Trigonal Ti2Nb4Fe7 from first principles

The starting structure is that of Nb6Fe7 (R-3m), with the Nb on one of its sites replaced by Ti.

VASP relaxed the atoms and the lattice in PBE, with PBE PAW potentials (Ti_pv, Fe_pv, Nb_pv), a 520 eV cutoff, Gaussian smearing of 0.1 eV and 7×7×7 k-points along the computed cell's own vectors. The spins are collinear and spin–orbit coupling is left out, so no moment has an orbital part. An atom's moment is the part within a sphere round it, so the atoms' moments needn't add up to the cell's. In a test, such moments on V to Ni lay typically 0.2 to 0.4 μB from measured ordered moments. In a test, a search of spin orders like the one below ended with antiparallel spins for three in four known antiferromagnets, and with parallel ones for seven in eight ferromagnets.

Computing times, on virtual CPUs of a shared Intel Xeon server
Method | k-points | Work | Runs | Total CPU time
PBE (VASP) | 7×7×7 | 1 cell of 13 atoms, relaxed | 7 | 33 h
A total includes any relaxation, mostly from another method's geometry, and further runs for band edges, spin states, other properties or references, whose cells and meshes can differ.

The PBE formation energy is against the pure elements, each relaxed by the same method, and has no fitted corrections. In a test on known compounds, such values lay typically 0.05 eV per atom from measured enthalpies, and over 0.18 in one case of ten. It doesn't show whether the crystal is stable against other compounds.

The crystal is trigonal, R-3m (No. 166, hexagonal axes), with a = 4.827 Å, c = 26.785 Å. These and the sites are of the conventional cell, and the computed one has 13 atoms.

Element | Site | Position | Spin moment in PBE (μB)
Ti | 6c | 0, 0, 0.4510 | −0.33
Fe | 3a | 0, 0, 0 | 1.15
Fe | 18h | 0.3335, 0.1668, 0.0749 | 1.55
Nb | 6c | 0, 0, 0.1664 | −0.12
Nb | 6c | 0, 0, 0.3483 | −0.31

Property | Method and value
Net spin moment of the 13-atom cell | PBE gives 8.57 μB
Formation energy | PBE gives −0.178 eV/atom
Volume | PBE gives 13.86 Å³ per atom

In PBE the state given has parallel spins, and no gap or one of under 0.1 eV. Its spins started with sizes of 3 μB on Fe. The crystal was first relaxed from a start with parallel spins, and two other patterns of signs were then tried at that geometry. The first state is the one given. The nearest other had antiparallel spins that cancel, and lay 8 meV per atom of Fe above it. So small a difference leaves the true order open. The relaxation kept the symmetry of the atoms and their starting spins. Any distortions of under 0.02 Å were then averaged out.